Crystal record: TiTaRuCo5 (Pmm2)

The starting structure is that of TaCo3 (Pm-3m), with 1/2 of the Ta replaced by Ti and 1/6 of the Co replaced by Ru in one ordered arrangement.

Method
Structure relaxed by r2SCAN in the program VASP. Also run on that structure: WC (GPAW). Relaxed separately: PBEsol (VASP) and the machine-learned potential MACE-MPA-0.

Computing times, on virtual CPUs of a shared Intel Xeon server
Method | k-points | One run
r2SCAN (VASP) | 11×11×6 | not given
PBEsol (VASP) | 11×11×6 | not given
WC (GPAW) | 11×11×6 | 2.9 min on 8 CPUs
r2SCAN+rVV10 (VASP) | 11×11×6 | not given
MACE-MPA-0 | n/a | under 1 s on 1 CPU
One run is the wall time to compute the 8-atom cell from scratch, at fixed geometry with those k-points, plus any analysis of its bands, orbitals and charges, which differs between methods.

The properties listed below are for a state with no moment on Co. The density of states is a broadened average over interpolated bands, and can be 20% or more from the value at the Fermi level itself.

Structure
data_TiTaRuCo5
_symmetry_space_group_name_H-M 'Pmm2'
_symmetry_Int_Tables_number 25
_cell_length_a 3.623
_cell_length_b 3.629
_cell_length_c 7.252
_cell_angle_alpha 90
_cell_angle_beta 90
_cell_angle_gamma 90
loop_
_atom_site_label
_atom_site_fract_x
_atom_site_fract_y
_atom_site_fract_z
Ti1 0 0 0.4925
Co1 0 0.5 0.7477
Co2 0.5 0.5 0.0084
Co3 0 0.5 0.2536
Co4 0.5 0 0.2537
Co5 0.5 0.5 0.4924
Ru1 0.5 0 0.7446
Ta1 0 0 0.0072

Stability
At 0 K, MACE-MPA-0 finds no imaginary vibration in a supercell of 32 atoms.

Properties
Method | Formation energy (eV/atom) | Volume per atom (Å³) | Bulk modulus (GPa) | Density of states at E_F (states/eV per atom)
r2SCAN | −0.092 | 11.92 | n/a | 0.96
PBEsol | −0.258 | 11.74 | n/a | 1.16
MACE-MPA-0 | −0.227 | 12.40 | 213 | n/a
WC | n/a | n/a | n/a | 1.17

It has no band gap in r2SCAN, and the states at the Fermi level are mainly Co d.